Crystal record: VSnS4 (C2/m)

The starting structure is that of SnS2 (P-3m1), with 1/2 of the Sn replaced by V in one ordered arrangement.

How was it computed?
We optimised the atoms and lattice with plane-wave PBE+D3(BJ) in VASP, keeping the symmetry. We then ran LDA (GPAW) on the result.

Computing times, on virtual CPUs of a shared server
Method | k-points | One run
PBE+D3(BJ) (VASP) | 12×7×12 | not given
LDA (GPAW) | 12×7×12 | 9.8 min on 8 CPUs
One run is the wall time to compute the 6-atom cell from scratch, at fixed geometry with those k-points, plus any analysis of its bands, orbitals and charges, which differs between methods.

The density of states is a broadened average over interpolated bands, and can be 20% or more from the value at the Fermi level itself. The formation energy's elemental references include the S8 molecule. The spins were started parallel, and another order may lie lower.

What does the calculation predict?
Property | Method and value
Formation energy (eV/atom) | PBE+D3(BJ) gives −0.636
Spin moment per atom (μB) | PBE+D3(BJ) gives 0.12, LDA gives 0.07
Volume per atom (Å³) | PBE+D3(BJ) gives 19.51
Density of states at E_F (states/eV per atom) | PBE+D3(BJ) gives 0.44, LDA gives 0.51

It has no band gap in PBE+D3(BJ), and the states at the Fermi level are mainly V d and S p.

Where are the atoms?
data_VSnS4
_symmetry_space_group_name_H-M 'C2/m'
_symmetry_Int_Tables_number 12
_cell_length_a 12.492
_cell_length_b 3.448
_cell_length_c 6.265
_cell_angle_alpha 90
_cell_angle_beta 119.8
_cell_angle_gamma 90
loop_
_atom_site_label
_atom_site_fract_x
_atom_site_fract_y
_atom_site_fract_z
S1 0.3728 0 0.2239
S2 0.1308 0 0.3278
V1 0 0 0.5
Sn1 0 0.5 0